Computed properties of Au3Cu3In2 (Amm2)

Au3Cu3In2 was built from Au3Cu3Sn2 (Amm2; itself made from Cu3Sn by substitution) by replacing Sn by In.

LDA: plane-wave DFT, gave the structure
PET-OMAD-S: machine-learned potential, relaxed for itself
r2SCAN: meta-GGA DFT, relaxed for itself

Computing times, on virtual CPUs of a shared Intel Xeon (Granite Rapids) server
Method | k-points | One run
LDA | 9×8×8 | 6.1 min on 1 CPU
r2SCAN | 9×8×8 | 2 min on 2 CPUs
PET-OMAD-S | n/a | under 1 s on 1 CPU
One run is the wall time to compute the 8-atom cell from scratch, at fixed geometry with those k-points, plus any analysis of its bands, orbitals and charges, which differs between methods.

The density of states is a broadened average over interpolated bands, and can be 20% or more from the value at the Fermi level itself.

The crystal is orthorhombic (Amm2). Its primitive cell in POSCAR format:
Au3Cu3In2
1.0
0 4.4637 0
4.7977 0 2.9063
4.7977 0 -2.9063
Cu In Au
3 2 3
Direct
0.5 0.1323 0.6995
0 0.8398 0.8398
0.5 0.6995 0.1323
0.5 0.6707 0.6707
0 0.3363 0.3363
0 0.3215 0.8247
0.5 0.1754 0.1754
0 0.8247 0.3215

Method | Formation energy (eV/atom) | Volume per atom (Å³) | Bulk modulus (GPa) | Density of states at E_F (states/eV per atom)
LDA | −0.055 | 15.56 | n/a | 0.33
PET-OMAD-S | −0.058 | 16.08 | 112 | n/a
r2SCAN | −0.060 | 16.46 | n/a | 0.32

It has no band gap in LDA.

At 0 K, PET-OMAD-S finds no imaginary vibration in a supercell of 64 atoms.